In5Al2GaPAs7 (Pm)

This crystal was derived from In5Ga3PAs7 (Pmm2; itself made from InAs by substitution) by replacing 66.7% of the Ga by Al in an ordered pattern.

Method
The geometry is from HSE06 (VASP, 450 eV cutoff) under symmetry constraints. Values from r2SCAN (VASP) and the machine-learned potential SevenNet-0 follow a separate relaxation.

Computing times, on virtual CPUs of a shared AMD EPYC server
Method | k-points | One run
HSE06 (VASP) | 4×2×1 | 6.9 min on 16 CPUs
r2SCAN (VASP) | 7×3×2 | 2.8 min on 8 CPUs
OFR2 (VASP) | 7×3×2 | 4.9 min on 4 CPUs
TPSSh (VASP) | 4×2×1 | 4.2 min on 16 CPUs
SevenNet-0 | n/a | under 1 s on 1 CPU
One run is the wall time to compute the 16-atom cell from scratch, at fixed geometry with those k-points, plus any analysis of its bands, orbitals and charges, which differs between methods. Semilocal runs correct the energies, forces and stresses of HSE06 (VASP) for a coarse k-mesh, and a single run's time leaves them out.

The formation energy's elemental references include orthorhombic P. The HSE06 k-mesh is coarse, which can put its gap about 0.1 eV off.

Properties
Method | Band gap (eV) | Formation energy (eV/atom) | Volume per atom (Å³) | Bulk modulus (GPa)
HSE06 | 1.04 | −0.428 | 25.85 | n/a
r2SCAN | 0.68 | −0.439 | 25.90 | n/a
SevenNet-0 | n/a | −0.303 | 26.81 | 50

In HSE06 the gap is direct; the valence edge is mainly As p; the conduction edge is mainly As s and In s. Local-orbital WC in the program GPAW disagrees on the band gap, giving 0.16 eV. PBEsol in the program VASP disagrees on the band gap, giving 0.19 eV. The tight-binding model GFN1-xTB has no result, as it failed a test of convergence.

Stability
At 0 K, SevenNet-0 finds no imaginary vibration in a supercell of 32 atoms.

Structure
The crystal is monoclinic (Pm). Its primitive cell in POSCAR format:
In5Al2GaPAs7
1.0
4.1804 0 0
0 8.3469 -0.0013
0 -0.0019 11.8544
P Al Ga As In
1 2 1 7 5
Direct
0.5 0.5 0.2315
0.5 0.7471 0.1235
0 0.9994 0.8862
0.5 0.2519 0.1233
0 0.7595 0.0098
0 0.7491 0.4958
0 0.2512 0.4959
0.5 0.5003 0.7542
0.5 0.0002 0.7697
0 0.2409 0.0084
0.5 0.9992 0.2352
0 0.5 0.3595
0.5 0.7547 0.6284
0.5 0.2456 0.6285
0 0.5007 0.8839
0 0.0002 0.3664